Relaxed structures: Pt2GeSi

One point defect at a time was put into Pt2GeSi: Pt vacancy (site 1 of 4); Pt vacancy (site 3 of 4). The perfect cell has 32 atoms. Its lattice was held, and the atoms relaxed.

A neutral Pt vacancy (site 1 of 4) in Pt2GeSi (Pmc21), 32-atom cell, relaxed in r2SCAN:
31
Lattice="3.6491 0 5.7082 -3.6491 0 5.7082 0 -12.1045 0" pbc="T T T"
Ge 0.003 -4.036 1.038
Si -0.006 -10.062 1.072
Pt 0.001 -11.715 2.803
Pt 0.01 -5.69 2.84
Pt -1.825 -9.343 2.855
Pt 1.825 -3.341 2.937
Pt -1.825 -3.355 2.961
Ge 0.172 -8.146 3.857
Si -0.004 -2.007 3.902
Ge 1.825 -10.982 4.487
Si -1.825 -5.143 4.628
Ge -1.825 -11.032 4.681
Si 1.825 -5.066 4.664
Pt 0.021 -0.346 5.643
Pt 0.016 -6.403 5.681
Pt -1.825 -2.707 5.679
Pt 1.825 -2.701 5.671
Pt 1.825 -8.787 5.77
Pt -1.825 -8.744 5.956
Ge -0.003 -4.036 6.746
Si 0.006 -10.062 6.78
Si 1.825 -7.024 7.543
Ge -1.825 -0.986 7.484
Ge 1.825 -1.001 7.48
Si -1.825 -7.217 7.728
Pt -0.001 -11.715 8.511
Pt -0.01 -5.69 8.548
Ge -0.172 -8.146 9.565
Si 0.004 -2.007 9.611
Pt -0.016 -6.403 11.389
Pt -0.021 -0.346 11.351

A neutral Pt vacancy (site 1 of 4) in Pt2GeSi (Pmc21), 32-atom cell, relaxed in PBEsol:
31
Lattice="3.6451 0 5.6715 -3.6451 0 5.6715 0 -12.0285 0" pbc="T T T"
Ge 0.004 -4.002 1.026
Si -0.002 -9.99 1.06
Pt -0.005 -11.631 2.806
Pt 0.016 -5.646 2.847
Pt -1.823 -3.349 2.918
Pt 1.823 -3.334 2.896
Ge 0.185 -8.117 3.818
Si -0.004 -2.003 3.87
Ge 1.823 -10.906 4.461
Si -1.823 -5.12 4.606
Si 1.823 -5.051 4.642
Ge -1.823 -10.979 4.662
Pt -1.823 -2.675 5.622
Pt 1.823 -2.673 5.612
Pt 0.027 -0.35 5.625
Pt 1.823 -8.709 5.736
Pt 0.006 -6.382 5.672
Pt 3.639 -6.382 5.672
Pt -1.823 -8.682 5.871
Si 0.002 -9.99 6.732
Ge -0.004 -4.002 6.697
Ge -1.823 -0.969 7.444
Ge 1.823 -0.993 7.442
Si 1.823 -6.968 7.514
Si -1.823 -7.135 7.633
Pt 0.005 -11.631 8.477
Pt 1.823 -9.297 8.501
Pt -0.016 -5.646 8.519
Ge -0.185 -8.117 9.489
Si 0.004 -2.003 9.541
Pt -0.027 -0.35 11.296

A neutral Pt vacancy (site 3 of 4) in Pt2GeSi (Pmc21), 32-atom cell, relaxed in r2SCAN:
31
Lattice="3.6491 0 5.7082 -3.6491 0 5.7082 0 -12.1045 0" pbc="T T T"
Si 0.022 -10.068 1.061
Ge 0.003 -4.037 1.057
Pt 0.004 -11.739 2.795
Pt -1.825 -9.436 2.938
Pt 0.015 -5.748 2.857
Pt -1.825 -3.352 2.923
Pt 1.825 -3.36 2.944
Ge 0.038 -8.137 3.944
Si -0.006 -2.008 3.89
Ge 1.825 -11.079 4.61
Si -1.825 -5.086 4.643
Si 1.825 -5.091 4.648
Ge -1.825 -10.795 4.943
Pt -0.023 -0.387 5.625
Pt -3.615 -6.386 5.709
Pt -0.034 -6.386 5.709
Pt -1.825 -2.713 5.664
Pt 1.825 -2.708 5.686
Pt 1.825 -8.77 5.834
Si -0.022 -10.068 6.769
Ge -0.003 -4.037 6.765
Si -1.825 -7.119 7.39
Ge -1.825 -1.021 7.496
Ge 1.825 -0.966 7.471
Si 1.825 -7.084 7.575
Pt -1.825 -9.357 8.292
Pt -0.004 -11.739 8.503
Pt -0.015 -5.748 8.565
Si 0.006 -2.008 9.598
Ge -0.038 -8.137 9.652
Pt 0.023 -0.387 11.333

A neutral Pt vacancy (site 3 of 4) in Pt2GeSi (Pmc21), 32-atom cell, relaxed in PBEsol:
31
Lattice="3.6451 0 5.6715 -3.6451 0 5.6715 0 -12.0285 0" pbc="T T T"
Si 0.029 -9.989 1.043
Ge 0.002 -4.002 1.042
Pt -0.003 -11.652 2.798
Pt -1.823 -9.381 2.881
Pt 0.02 -5.7 2.86
Pt -1.823 -3.348 2.884
Pt 1.823 -3.35 2.897
Ge 0.029 -8.094 3.915
Si -0.007 -2.003 3.857
Ge 1.823 -11.021 4.596
Si -1.823 -5.068 4.62
Si 1.823 -5.066 4.621
Ge -1.823 -10.733 4.895
Pt -1.823 -2.683 5.61
Pt 1.823 -2.679 5.621
Pt -0.027 -0.391 5.61
Pt -3.621 -6.364 5.697
Pt -0.024 -6.364 5.697
Pt 1.823 -8.699 5.771
Si -0.029 -9.989 6.714
Ge -0.002 -4.002 6.713
Si -1.823 -7.08 7.343
Ge 1.823 -0.959 7.428
Si 1.823 -7.021 7.525
Ge -1.823 -0.999 7.457
Pt -1.823 -9.323 8.259
Pt 0.003 -11.652 8.469
Pt -0.02 -5.7 8.531
Si 0.007 -2.003 9.529
Ge -0.029 -8.094 9.586
Pt 0.027 -0.391 11.282
